Relaxed structures from a DFT study of Mg on C's site in C (Fd-3m)

They can include metastable forms and reference structures, such as a clean host or a free molecule. Learned potentials proposed many of the starting structures, and made any amorphous part.

A periodic cell (C127Mg, charge -2), relaxed in r2SCAN:
128
Lattice="7.1195 -7.1195 0 7.1195 0 7.1195 0 -7.1195 7.1195" pbc="T T T"
C 4.874 -3.983 1.32
C 3.136 -2.245 1.321
C 6.52 -5.626 1.491
C 1.491 -0.598 1.485
C 7.596 -8.475 2.243
C 5.762 -6.644 2.245
C 3.999 -4.893 2.224
C 2.226 -3.12 2.224
C 6.68 -7.56 3.109
C 4.874 -5.797 3.134
C 8.452 -5.788 3.11
C 3.113 -4.007 3.111
C 6.688 -3.984 3.134
C 1.325 -2.245 3.132
C 4.897 -2.223 3.11
C 3.136 -0.434 3.132
C 7.571 -10.235 4.002
C 5.789 -8.451 4.001
C 9.345 -8.456 4.007
C 4.003 -6.669 4.003
C 7.564 -6.675 4
C 2.225 -4.894 3.998
C 5.782 -4.893 4.007
C 4.003 -3.115 4.003
C 6.676 -9.346 4.891
C 4.896 -7.565 4.891
C 8.456 -7.564 4.893
C 3.135 -5.797 4.873
C 6.676 -5.784 4.893
C 10.237 -5.785 4.891
C 1.324 -3.986 4.873
C 4.897 -4.008 4.895
C 8.456 -4.005 4.891
C 3.113 -2.223 4.895
C 6.688 -2.246 4.871
C 4.875 -0.433 4.871
C 7.596 -11.994 5.762
C 5.788 -10.236 5.786
C 9.345 -10.23 5.78
C 4.004 -8.451 5.785
C 7.564 -8.454 5.782
C 11.118 -8.456 5.78
C 5.785 -6.674 5.782
C 9.344 -6.675 5.783
C 2.246 -6.644 5.761
C 4.008 -4.893 5.781
C 7.564 -4.895 5.783
C 5.781 -3.12 5.78
C 1.492 -5.632 6.52
C 6.52 -0.603 6.514
C 6.679 -11.127 6.677
C 4.895 -9.345 6.672
C 8.456 -9.344 6.672
C 3.115 -7.562 6.675
C 6.675 -7.565 6.672
C 10.235 -7.565 6.672
C 4.897 -5.785 6.672
C 8.456 -5.784 6.671
C 12.018 -5.789 6.676
C 3.135 -3.985 6.684
C 6.675 -4.006 6.672
C 10.236 -4.004 6.672
C 4.874 -2.246 6.685
C 8.453 -2.223 6.675
C 9.366 -11.992 7.532
C 12.881 -8.478 7.532
Mg 7.555 -13.794 7.563
C 5.761 -11.991 7.593
C 4.003 -10.235 7.568
C 7.564 -10.236 7.562
C 11.123 -10.235 7.556
C 2.247 -8.477 7.593
C 5.785 -8.455 7.562
C 9.343 -8.454 7.562
C 4.003 -6.675 7.562
C 7.564 -6.675 7.562
C 11.126 -6.675 7.562
C 5.784 -4.895 7.562
C 9.344 -4.895 7.562
C 7.564 -3.113 7.561
C 8.453 -11.126 8.45
C 12.018 -7.561 8.448
C 3.114 -5.788 8.449
C 6.68 -2.223 8.448
C 6.675 -9.344 8.453
C 10.237 -9.345 8.452
C 4.897 -7.565 8.452
C 8.456 -7.565 8.453
C 6.675 -5.785 8.452
C 10.234 -5.785 8.453
C 4.895 -4.004 8.452
C 8.456 -4.006 8.452
C 11.123 -12.018 9.338
C 5.782 -10.23 9.344
C 9.342 -10.235 9.339
C 12.908 -10.233 9.338
C 4.008 -8.456 9.344
C 7.564 -8.454 9.342
C 11.126 -8.451 9.339
C 5.784 -6.675 9.342
C 9.344 -6.675 9.342
C 7.564 -4.895 9.342
C 9.366 -13.825 9.364
C 7.534 -11.99 9.366
C 10.235 -11.126 10.231
C 8.456 -9.345 10.233
C 12.018 -9.343 10.23
C 6.675 -7.565 10.231
C 10.237 -7.564 10.233
C 4.895 -5.785 10.233
C 8.455 -5.785 10.231
C 6.677 -4.004 10.233
C 11.123 -13.8 11.122
C 9.341 -12.018 11.12
C 12.908 -12.018 11.123
C 7.559 -10.234 11.122
C 11.125 -10.234 11.122
C 5.782 -8.457 11.117
C 9.341 -8.451 11.123
C 7.564 -6.676 11.124
C 12.018 -11.127 12.014
C 10.235 -9.343 12.013
C 8.453 -7.562 12.014
C 6.68 -5.789 12.014
C 12.882 -13.824 12.879
C 11.126 -12.018 12.905
C 9.341 -10.234 12.905
C 7.534 -8.478 12.878

A periodic cell (C127Mg, atomic moments summing to 1.5 μB), relaxed in r2SCAN:
128
Lattice="7.1195 -7.1195 0 7.1195 0 7.1195 0 -7.1195 7.1195" pbc="T T T"
C 4.874 -3.983 1.332
C 3.137 -2.247 1.33
C 6.49 -5.603 1.516
C 1.487 -0.602 1.493
C 5.763 -6.665 2.247
C 3.997 -4.893 2.225
C 2.227 -3.122 2.225
C 7.59 -8.483 2.25
C 6.683 -7.566 3.118
C 4.874 -5.787 3.134
C 8.456 -5.792 3.116
C 3.114 -4.006 3.112
C 6.675 -3.983 3.134
C 1.332 -2.248 3.136
C 4.896 -2.223 3.111
C 3.138 -0.441 3.135
C 7.569 -10.235 4.002
C 5.785 -8.453 4.003
C 9.347 -8.457 4.009
C 4.006 -6.673 4.001
C 7.565 -6.675 4.006
C 2.227 -4.893 3.996
C 5.782 -4.893 4.01
C 4.005 -3.115 4.003
C 6.678 -9.344 4.891
C 4.897 -7.564 4.893
C 8.456 -7.566 4.895
C 3.138 -5.79 4.87
C 6.676 -5.785 4.896
C 10.235 -5.786 4.893
C 1.332 -3.982 4.869
C 4.896 -4.007 4.894
C 8.458 -4.007 4.893
C 3.114 -2.224 4.893
C 6.675 -2.246 4.871
C 4.874 -0.443 4.87
C 7.589 -11.986 5.755
C 5.786 -10.231 5.782
C 9.346 -10.228 5.78
C 4.003 -8.451 5.784
C 7.564 -8.454 5.784
C 11.117 -8.457 5.78
C 2.248 -6.651 5.76
C 5.784 -6.674 5.784
C 9.343 -6.675 5.783
C 4.01 -4.894 5.78
C 7.565 -4.896 5.783
C 5.783 -3.123 5.781
C 1.487 -5.628 6.512
C 6.489 -0.628 6.489
C 6.682 -11.118 6.67
C 4.895 -9.343 6.672
C 8.457 -9.342 6.671
C 3.116 -7.561 6.676
C 6.676 -7.564 6.672
C 10.232 -7.566 6.672
C 4.897 -5.784 6.673
C 8.456 -5.785 6.672
C 12.009 -5.787 6.675
C 3.137 -3.984 6.675
C 6.676 -4.008 6.673
C 10.237 -4.005 6.673
C 4.874 -2.247 6.673
C 8.457 -2.229 6.679
C 9.366 -11.993 7.539
Mg 7.544 -13.794 7.563
C 5.764 -11.99 7.571
C 4.006 -10.236 7.564
C 7.564 -10.231 7.561
C 11.125 -10.234 7.561
C 2.247 -8.476 7.586
C 5.784 -8.454 7.561
C 9.343 -8.455 7.563
C 12.883 -8.479 7.553
C 4.005 -6.675 7.562
C 7.564 -6.675 7.562
C 11.121 -6.675 7.562
C 5.785 -4.896 7.563
C 9.343 -4.895 7.561
C 7.564 -3.118 7.562
C 8.456 -11.12 8.445
C 3.116 -5.789 8.448
C 6.676 -9.341 8.451
C 10.237 -9.345 8.452
C 4.897 -7.565 8.452
C 8.456 -7.564 8.452
C 12.009 -7.563 8.45
C 6.676 -5.785 8.452
C 10.233 -5.784 8.452
C 4.895 -4.007 8.453
C 8.457 -4.008 8.453
C 6.682 -2.232 8.454
C 11.122 -12.019 9.34
C 5.782 -10.227 9.343
C 9.344 -10.234 9.341
C 12.905 -10.238 9.342
C 4.01 -8.456 9.344
C 7.565 -8.454 9.341
C 11.123 -8.454 9.343
C 5.784 -6.676 9.341
C 9.343 -6.674 9.341
C 7.564 -4.896 9.341
C 9.368 -13.819 9.365
C 7.558 -11.994 9.362
C 10.236 -11.125 10.23
C 8.457 -9.343 10.232
C 12.018 -9.345 10.231
C 6.676 -7.565 10.229
C 10.235 -7.563 10.232
C 4.897 -5.785 10.231
C 8.456 -5.784 10.229
C 6.678 -4.006 10.233
C 11.126 -13.796 11.124
C 9.344 -12.017 11.121
C 12.905 -12.016 11.121
C 7.567 -10.235 11.122
C 11.124 -10.234 11.122
C 5.782 -8.456 11.114
C 9.344 -8.452 11.123
C 7.564 -6.675 11.119
C 12.018 -11.124 12.012
C 10.235 -9.344 12.014
C 8.456 -7.558 12.008
C 6.682 -5.784 12.006
C 12.882 -13.804 12.878
C 11.123 -12.015 12.901
C 9.343 -10.235 12.903
C 7.558 -8.475 12.882

A periodic cell (C127Mg, charge +2), relaxed in r2SCAN:
128
Lattice="7.1195 -7.1195 0 7.1195 0 7.1195 0 -7.1195 7.1195" pbc="T T T"
C 3.142 -2.244 1.347
C 4.868 -3.973 1.354
C 6.477 -5.584 1.536
C 1.516 -0.614 1.515
C 5.775 -6.664 2.246
C 3.999 -4.888 2.232
C 2.23 -3.118 2.231
C 7.586 -8.472 2.251
C 6.685 -7.558 3.13
C 4.868 -5.768 3.147
C 8.458 -5.787 3.128
C 3.113 -4 3.12
C 6.658 -3.976 3.144
C 1.34 -2.246 3.145
C 4.895 -2.219 3.117
C 3.144 -0.447 3.145
C 7.567 -10.23 4.009
C 5.788 -8.451 4.01
C 9.35 -8.453 4.016
C 4.01 -6.676 4.007
C 7.569 -6.671 4.015
C 2.23 -4.889 4.002
C 5.785 -4.889 4.018
C 4.009 -3.111 4.009
C 6.68 -9.34 4.9
C 4.901 -7.56 4.9
C 8.459 -7.562 4.904
C 3.143 -5.775 4.873
C 6.679 -5.781 4.904
C 10.237 -5.781 4.9
C 1.339 -3.977 4.873
C 4.894 -4.003 4.9
C 8.459 -4.002 4.9
C 3.112 -2.222 4.898
C 6.658 -2.245 4.873
C 4.869 -0.454 4.87
C 7.586 -11.989 5.767
C 5.789 -10.23 5.788
C 9.349 -10.225 5.787
C 11.118 -8.453 5.785
C 4.01 -8.45 5.788
C 7.567 -8.45 5.79
C 2.253 -6.656 5.769
C 5.79 -6.671 5.79
C 9.346 -6.67 5.789
C 4.016 -4.891 5.787
C 7.569 -4.892 5.79
C 5.786 -3.12 5.787
C 1.508 -5.614 6.508
C 6.478 -0.635 6.48
C 6.686 -11.112 6.679
C 4.901 -9.339 6.678
C 8.459 -9.337 6.677
C 3.128 -7.556 6.681
C 6.679 -7.56 6.679
C 10.23 -7.561 6.678
C 4.903 -5.781 6.678
C 8.458 -5.781 6.68
C 12.005 -5.784 6.681
C 3.141 -3.98 6.671
C 6.679 -4.006 6.679
C 10.237 -4.002 6.678
C 4.869 -2.248 6.663
C 8.458 -2.228 6.684
Mg 7.545 -13.794 7.573
C 5.778 -11.996 7.571
C 9.369 -11.995 7.559
C 4.01 -10.232 7.561
C 7.569 -10.226 7.568
C 11.13 -10.229 7.574
C 2.251 -8.466 7.577
C 12.897 -8.464 7.564
C 5.79 -8.449 7.567
C 9.346 -8.45 7.569
C 4.015 -6.671 7.568
C 7.568 -6.671 7.568
C 11.123 -6.671 7.567
C 5.79 -4.892 7.569
C 9.347 -4.891 7.568
C 7.568 -3.115 7.567
C 8.457 -11.113 8.451
C 6.679 -9.336 8.457
C 10.237 -9.339 8.457
C 4.903 -7.561 8.458
C 8.458 -7.559 8.457
C 12.005 -7.556 8.455
C 3.128 -5.785 8.455
C 6.68 -5.781 8.457
C 10.232 -5.781 8.457
C 4.901 -4.002 8.458
C 8.458 -4.004 8.458
C 6.686 -2.229 8.457
C 11.13 -12.011 9.348
C 5.786 -10.221 9.349
C 9.349 -10.23 9.348
C 12.908 -10.231 9.348
C 4.017 -8.451 9.349
C 11.126 -8.452 9.349
C 7.569 -8.45 9.346
C 5.79 -6.67 9.346
C 9.347 -6.671 9.347
C 7.568 -4.891 9.347
C 9.374 -13.804 9.368
C 7.572 -12.002 9.358
C 10.239 -11.121 10.237
C 8.459 -9.339 10.235
C 12.02 -9.34 10.238
C 6.679 -7.56 10.231
C 10.237 -7.56 10.236
C 4.901 -5.781 10.236
C 8.458 -5.78 10.233
C 6.68 -4.001 10.237
C 11.13 -13.785 11.13
C 9.349 -12.01 11.129
C 12.907 -12.01 11.126
C 7.579 -10.23 11.128
C 11.128 -10.23 11.127
C 5.786 -8.451 11.118
C 9.349 -8.451 11.127
C 7.568 -6.671 11.122
C 12.02 -11.12 12.018
C 10.239 -9.339 12.018
C 8.459 -7.554 12.008
C 6.685 -5.782 12.006
C 12.895 -13.795 12.89
C 11.127 -12.009 12.906
C 9.349 -10.23 12.907
C 7.572 -8.458 12.898

A periodic cell (C127Mg, charge +2, atomic moments summing to 1.4 μB), relaxed in r2SCAN:
128
Lattice="7.1195 -7.1195 0 7.1195 0 7.1195 0 -7.1195 7.1195" pbc="T T T"
C 4.864 -3.979 1.342
C 3.138 -2.25 1.341
C 6.494 -5.609 1.508
C 1.53 -0.643 1.53
C 7.572 -8.481 2.249
C 5.768 -6.664 2.242
C 3.996 -4.893 2.225
C 2.226 -3.123 2.226
C 6.678 -7.56 3.123
C 4.865 -5.777 3.139
C 8.453 -5.789 3.122
C 3.11 -4.006 3.112
C 6.654 -3.983 3.134
C 1.336 -2.251 3.139
C 4.892 -2.225 3.113
C 3.139 -0.452 3.137
C 7.56 -10.235 4.002
C 5.783 -8.455 4.003
C 9.346 -8.458 4.011
C 4.004 -6.678 4.001
C 7.565 -6.675 4.008
C 2.226 -4.892 3.994
C 5.782 -4.895 4.011
C 4.004 -3.115 4.003
C 6.674 -9.343 4.893
C 4.897 -7.563 4.893
C 8.454 -7.566 4.898
C 3.138 -5.778 4.868
C 6.675 -5.785 4.897
C 10.233 -5.785 4.894
C 1.336 -3.979 4.866
C 4.892 -4.005 4.892
C 8.454 -4.006 4.894
C 3.111 -2.224 4.893
C 6.655 -2.246 4.871
C 4.865 -0.453 4.866
C 7.571 -11.988 5.756
C 5.783 -10.234 5.782
C 9.346 -10.226 5.779
C 4.008 -8.456 5.781
C 7.563 -8.454 5.784
C 11.116 -8.456 5.78
C 2.251 -6.669 5.758
C 5.785 -6.675 5.784
C 9.342 -6.674 5.783
C 4.014 -4.892 5.779
C 7.565 -4.896 5.784
C 5.782 -3.123 5.783
C 1.53 -5.588 6.474
C 6.494 -0.62 6.497
C 6.678 -11.115 6.676
C 4.897 -9.344 6.673
C 8.454 -9.34 6.671
C 3.126 -7.562 6.675
C 6.675 -7.564 6.673
C 10.227 -7.564 6.672
C 4.899 -5.784 6.672
C 8.453 -5.786 6.673
C 12.004 -5.788 6.676
C 3.138 -3.981 6.664
C 6.676 -4.009 6.673
C 10.233 -4.007 6.672
C 4.865 -2.251 6.663
C 8.453 -2.234 6.676
Mg 7.595 -13.794 7.562
C 5.768 -11.996 7.572
C 9.371 -11.991 7.556
C 4.004 -10.236 7.558
C 7.565 -10.229 7.561
C 11.123 -10.233 7.566
C 2.252 -8.479 7.568
C 5.786 -8.454 7.561
C 9.343 -8.454 7.563
C 12.888 -8.473 7.552
C 4.013 -6.676 7.562
C 7.564 -6.675 7.562
C 11.12 -6.675 7.562
C 5.786 -4.896 7.563
C 9.342 -4.896 7.562
C 7.565 -3.12 7.563
C 8.453 -11.116 8.448
C 12.004 -7.561 8.449
C 3.127 -5.788 8.449
C 6.678 -2.234 8.448
C 6.675 -9.34 8.452
C 10.233 -9.343 8.452
C 4.9 -7.565 8.453
C 8.454 -7.564 8.451
C 6.675 -5.785 8.451
C 10.228 -5.785 8.451
C 4.896 -4.006 8.451
C 8.454 -4.01 8.453
C 11.126 -12.013 9.344
C 5.782 -10.226 9.342
C 9.344 -10.232 9.343
C 12.903 -10.235 9.342
C 4.014 -8.458 9.345
C 7.565 -8.454 9.34
C 11.123 -8.454 9.342
C 5.786 -6.675 9.341
C 9.343 -6.675 9.34
C 7.563 -4.896 9.341
C 9.372 -13.801 9.366
C 7.568 -12.006 9.351
C 10.233 -11.125 10.231
C 8.453 -9.343 10.231
C 12.014 -9.344 10.231
C 6.676 -7.565 10.227
C 10.233 -7.564 10.23
C 4.897 -5.786 10.231
C 8.454 -5.784 10.226
C 6.673 -4.007 10.23
C 11.123 -13.79 11.123
C 9.345 -12.014 11.124
C 12.903 -12.015 11.122
C 7.573 -10.235 11.122
C 11.123 -10.234 11.122
C 5.782 -8.454 11.113
C 9.345 -8.455 11.119
C 7.565 -6.674 11.116
C 12.014 -11.125 12.012
C 10.233 -9.344 12.013
C 8.453 -7.561 12.002
C 6.678 -5.79 12.003
C 12.887 -13.805 12.883
C 11.123 -12.015 12.902
C 9.345 -10.237 12.902
C 7.568 -8.463 12.893

A periodic cell (C127Mg, charge +4), relaxed in r2SCAN:
128
Lattice="7.1195 -7.1195 0 7.1195 0 7.1195 0 -7.1195 7.1195" pbc="T T T"
C 4.87 -3.975 1.359
C 3.15 -2.256 1.37
C 6.489 -5.595 1.526
C 1.554 -0.661 1.562
C 7.569 -8.463 2.244
C 5.774 -6.668 2.241
C 4.001 -4.891 2.231
C 2.231 -3.122 2.234
C 6.682 -7.557 3.135
C 4.869 -5.764 3.148
C 8.451 -5.786 3.134
C 3.12 -4.003 3.118
C 6.656 -3.975 3.145
C 4.901 -2.223 3.119
C 3.147 -0.472 3.149
C 1.359 -2.256 3.154
C 7.558 -10.231 4.008
C 5.785 -8.453 4.011
C 9.349 -8.454 4.019
C 4.004 -6.682 4.01
C 7.566 -6.671 4.017
C 2.229 -4.888 3.999
C 5.787 -4.89 4.017
C 4.011 -3.111 4.008
C 6.677 -9.338 4.901
C 4.899 -7.559 4.902
C 8.456 -7.56 4.908
C 3.146 -5.751 4.868
C 6.678 -5.781 4.907
C 10.234 -5.78 4.9
C 1.358 -3.966 4.864
C 4.901 -4 4.898
C 8.457 -4.004 4.901
C 3.12 -2.22 4.899
C 6.656 -2.247 4.871
C 4.869 -0.457 4.868
C 7.568 -11.998 5.773
C 5.785 -10.228 5.786
C 9.35 -10.22 5.783
C 4.009 -8.453 5.787
C 11.121 -8.451 5.785
C 7.566 -8.45 5.79
C 2.234 -6.675 5.781
C 5.79 -6.671 5.79
C 9.347 -6.67 5.79
C 4.02 -4.888 5.786
C 7.568 -4.89 5.79
C 5.787 -3.118 5.787
C 1.551 -5.562 6.459
C 6.488 -0.626 6.49
C 3.15 -3.966 6.647
C 6.681 -11.105 6.681
C 4.899 -9.338 6.68
C 8.457 -9.332 6.679
C 3.132 -7.555 6.685
C 6.679 -7.558 6.681
C 10.231 -7.56 6.678
C 4.906 -5.781 6.679
C 8.455 -5.782 6.678
C 12.002 -5.785 6.681
C 6.678 -4.007 6.679
C 10.233 -4.005 6.677
C 4.87 -2.247 6.659
C 8.451 -2.236 6.684
Mg 7.617 -13.792 7.572
C 5.777 -12 7.568
C 9.355 -12.003 7.57
C 4.005 -10.231 7.558
C 7.566 -10.223 7.566
C 11.125 -10.231 7.579
C 2.236 -8.458 7.568
C 5.79 -8.45 7.567
C 12.896 -8.46 7.568
C 9.347 -8.449 7.567
C 4.019 -6.671 7.568
C 7.568 -6.67 7.569
C 11.121 -6.67 7.568
C 5.79 -4.89 7.569
C 9.346 -4.892 7.568
C 7.567 -3.118 7.57
C 3.132 -5.788 8.45
C 8.451 -11.104 8.452
C 6.678 -9.333 8.457
C 10.234 -9.337 8.459
C 4.906 -7.561 8.458
C 8.455 -7.56 8.456
C 12.002 -7.555 8.454
C 6.677 -5.782 8.456
C 10.229 -5.782 8.457
C 4.899 -4.004 8.458
C 8.457 -4.01 8.457
C 6.683 -2.236 8.454
C 11.127 -12.008 9.349
C 5.787 -10.223 9.349
C 9.349 -10.23 9.348
C 12.905 -10.231 9.349
C 7.568 -8.45 9.346
C 11.125 -8.452 9.349
C 5.789 -6.67 9.347
C 9.345 -6.672 9.346
C 7.566 -4.891 9.347
C 9.355 -13.785 9.356
C 7.568 -12 9.358
C 4.02 -8.454 9.351
C 10.236 -11.12 10.238
C 8.457 -9.338 10.235
C 12.017 -9.339 10.238
C 6.678 -7.56 10.23
C 10.234 -7.561 10.236
C 4.898 -5.78 10.234
C 8.457 -5.781 10.229
C 6.676 -4.003 10.235
C 11.124 -13.778 11.126
C 9.348 -12.009 11.129
C 12.904 -12.008 11.126
C 7.581 -10.231 11.128
C 11.127 -10.229 11.129
C 5.786 -8.452 11.12
C 9.348 -8.453 11.125
C 7.566 -6.67 11.119
C 12.016 -11.121 12.018
C 10.235 -9.34 12.019
C 8.452 -7.556 12.002
C 6.682 -5.784 12.001
C 12.893 -13.792 12.894
C 11.125 -12.009 12.906
C 9.348 -10.231 12.907
C 7.568 -8.46 12.898

A periodic cell (C127Mg, charge -1, atomic moments summing to 0.7 μB), relaxed in r2SCAN:
128
Lattice="7.1195 -7.1195 0 7.1195 0 7.1195 0 -7.1195 7.1195" pbc="T T T"
C 4.873 -3.984 1.325
C 3.14 -2.247 1.326
C 6.487 -5.613 1.51
C 1.492 -0.6 1.49
C 7.6 -8.482 2.249
C 5.759 -6.662 2.249
C 3.999 -4.895 2.224
C 2.229 -3.123 2.224
C 6.684 -7.567 3.115
C 4.872 -5.795 3.135
C 8.459 -5.796 3.113
C 3.116 -4.008 3.11
C 6.68 -3.989 3.13
C 1.331 -2.249 3.135
C 4.9 -2.226 3.11
C 3.141 -0.44 3.133
C 7.575 -10.237 4.002
C 5.789 -8.456 4.002
C 9.349 -8.459 4.008
C 4.006 -6.675 4.002
C 7.567 -6.678 4.003
C 2.229 -4.895 3.995
C 5.784 -4.897 4.008
C 4.007 -3.117 4.002
C 6.681 -9.348 4.891
C 4.899 -7.567 4.892
C 8.459 -7.568 4.894
C 3.141 -5.794 4.871
C 6.679 -5.787 4.894
C 10.237 -5.787 4.891
C 1.331 -3.985 4.869
C 4.9 -4.008 4.893
C 8.459 -4.008 4.893
C 3.116 -2.226 4.893
C 6.68 -2.245 4.873
C 4.872 -0.439 4.868
C 7.6 -11.991 5.754
C 5.789 -10.237 5.782
C 9.349 -10.231 5.779
C 4.006 -8.454 5.785
C 7.567 -8.457 5.782
C 11.119 -8.458 5.779
C 5.788 -6.677 5.783
C 9.345 -6.677 5.782
C 2.254 -6.645 5.758
C 4.015 -4.895 5.779
C 7.566 -4.898 5.783
C 5.784 -3.123 5.782
C 1.492 -5.633 6.515
C 6.489 -0.617 6.497
C 6.685 -11.126 6.671
C 4.899 -9.347 6.671
C 8.458 -9.346 6.671
C 3.12 -7.563 6.675
C 6.679 -7.567 6.671
C 10.234 -7.567 6.671
C 4.901 -5.787 6.672
C 8.458 -5.787 6.672
C 12.009 -5.789 6.672
C 3.14 -3.987 6.678
C 6.678 -4.008 6.672
C 10.236 -4.006 6.672
C 4.872 -2.25 6.679
C 8.458 -2.225 6.681
C 9.374 -11.994 7.53
C 12.878 -8.482 7.545
Mg 7.545 -13.795 7.562
C 5.759 -11.992 7.575
C 4.006 -10.236 7.563
C 7.567 -10.237 7.56
C 11.125 -10.236 7.559
C 2.254 -8.478 7.592
C 5.787 -8.456 7.561
C 9.344 -8.457 7.561
C 4.008 -6.676 7.561
C 7.566 -6.677 7.561
C 11.122 -6.677 7.561
C 5.788 -4.898 7.562
C 9.344 -4.897 7.561
C 7.566 -3.117 7.562
C 8.458 -11.127 8.442
C 12.009 -7.565 8.45
C 3.12 -5.79 8.448
C 6.679 -9.345 8.45
C 10.236 -9.347 8.451
C 4.901 -7.566 8.451
C 8.458 -7.567 8.451
C 6.679 -5.786 8.451
C 10.234 -5.787 8.452
C 4.9 -4.007 8.452
C 8.458 -4.008 8.452
C 6.685 -2.228 8.451
C 11.126 -12.019 9.338
C 5.785 -10.231 9.341
C 9.344 -10.239 9.339
C 12.909 -10.236 9.34
C 4.015 -8.459 9.344
C 7.566 -8.456 9.34
C 11.123 -8.457 9.341
C 5.787 -6.676 9.34
C 9.344 -6.677 9.341
C 7.567 -4.897 9.341
C 9.375 -13.828 9.366
C 7.556 -12.004 9.356
C 10.237 -11.128 10.23
C 8.459 -9.345 10.23
C 12.019 -9.346 10.231
C 6.678 -7.566 10.229
C 10.236 -7.566 10.232
C 4.899 -5.786 10.231
C 8.458 -5.786 10.229
C 6.681 -4.006 10.232
C 11.125 -13.799 11.121
C 9.344 -12.019 11.12
C 12.909 -12.017 11.121
C 7.568 -10.236 11.121
C 11.125 -10.236 11.121
C 5.784 -8.456 11.115
C 9.343 -8.454 11.123
C 7.566 -6.676 11.12
C 12.019 -11.127 12.012
C 10.237 -9.345 12.013
C 8.458 -7.558 12.011
C 6.684 -5.787 12.009
C 12.877 -13.814 12.873
C 11.123 -12.016 12.901
C 9.343 -10.234 12.904
C 7.554 -8.469 12.887

A periodic cell (C127Mg, charge +1, atomic moments summing to 0.7 μB), relaxed in r2SCAN:
128
Lattice="7.1195 -7.1195 0 7.1195 0 7.1195 0 -7.1195 7.1195" pbc="T T T"
C 4.871 -3.979 1.332
C 3.138 -2.243 1.331
C 6.483 -5.595 1.521
C 1.477 -0.581 1.468
C 7.59 -8.474 2.241
C 5.764 -6.667 2.245
C 3.999 -4.893 2.222
C 2.229 -3.121 2.221
C 6.685 -7.564 3.116
C 4.872 -5.784 3.134
C 8.459 -5.792 3.116
C 3.116 -4.005 3.107
C 6.672 -3.982 3.134
C 1.336 -2.244 3.128
C 4.897 -2.225 3.107
C 3.139 -0.447 3.13
C 7.57 -10.232 3.996
C 5.788 -8.455 4
C 9.347 -8.456 4.006
C 4.007 -6.679 3.999
C 7.567 -6.675 4.003
C 2.231 -4.891 3.99
C 5.784 -4.895 4.008
C 4.007 -3.115 3.999
C 6.68 -9.344 4.89
C 4.901 -7.566 4.891
C 8.459 -7.564 4.893
C 3.145 -5.782 4.863
C 6.679 -5.785 4.894
C 10.237 -5.786 4.889
C 1.34 -3.979 4.861
C 4.899 -4.007 4.889
C 8.46 -4.007 4.891
C 3.115 -2.225 4.888
C 6.669 -2.247 4.867
C 4.87 -0.451 4.863
C 7.576 -11.986 5.752
C 5.786 -10.232 5.777
C 9.348 -10.226 5.776
C 4.008 -8.455 5.78
C 7.567 -8.453 5.779
C 11.116 -8.457 5.777
C 2.256 -6.667 5.756
C 5.789 -6.676 5.78
C 9.345 -6.674 5.78
C 4.018 -4.894 5.777
C 7.567 -4.896 5.781
C 5.784 -3.124 5.779
C 1.546 -5.578 6.463
C 6.48 -0.635 6.478
C 6.68 -11.115 6.672
C 4.899 -9.345 6.671
C 8.458 -9.34 6.669
C 3.127 -7.565 6.678
C 6.679 -7.565 6.67
C 10.232 -7.565 6.669
C 4.904 -5.786 6.669
C 8.457 -5.785 6.67
C 12.005 -5.786 6.671
C 3.143 -3.981 6.663
C 6.678 -4.009 6.67
C 10.236 -4.004 6.67
C 4.873 -2.249 6.663
C 8.459 -2.231 6.678
Mg 7.545 -13.738 7.51
C 5.76 -11.989 7.567
C 9.372 -11.993 7.557
C 4.004 -10.233 7.56
C 7.566 -10.229 7.559
C 11.127 -10.234 7.564
C 2.251 -8.476 7.582
C 5.788 -8.454 7.559
C 9.345 -8.453 7.56
C 12.886 -8.475 7.555
C 4.013 -6.674 7.56
C 7.567 -6.675 7.559
C 11.12 -6.674 7.559
C 5.788 -4.896 7.561
C 9.345 -4.895 7.558
C 7.566 -3.119 7.56
C 8.454 -11.117 8.446
C 6.678 -9.341 8.449
C 10.236 -9.343 8.449
C 4.902 -7.565 8.449
C 8.457 -7.564 8.449
C 12.006 -7.561 8.446
C 6.679 -5.786 8.449
C 10.232 -5.784 8.45
C 8.459 -4.008 8.449
C 6.686 -2.23 8.45
C 3.125 -5.792 8.451
C 4.901 -4.006 8.451
C 11.127 -12.015 9.34
C 5.784 -10.227 9.34
C 9.347 -10.234 9.34
C 12.908 -10.234 9.339
C 4.015 -8.456 9.341
C 7.567 -8.453 9.338
C 11.124 -8.455 9.34
C 5.787 -6.674 9.338
C 9.345 -6.675 9.338
C 7.566 -4.895 9.337
C 9.37 -13.817 9.363
C 7.562 -11.996 9.362
C 10.238 -11.126 10.229
C 8.458 -9.343 10.228
C 12.019 -9.344 10.229
C 6.677 -7.564 10.224
C 10.235 -7.565 10.228
C 4.899 -5.786 10.229
C 8.458 -5.783 10.224
C 6.68 -4.005 10.228
C 11.125 -13.795 11.118
C 9.346 -12.016 11.119
C 12.906 -12.012 11.116
C 7.572 -10.233 11.122
C 11.126 -10.234 11.119
C 5.784 -8.456 11.11
C 9.346 -8.455 11.119
C 7.566 -6.673 11.112
C 12.017 -11.124 12.009
C 10.237 -9.344 12.01
C 8.454 -7.559 12
C 6.68 -5.787 11.998
C 12.88 -13.801 12.874
C 11.122 -12.013 12.897
C 9.345 -10.234 12.9
C 7.563 -8.473 12.883
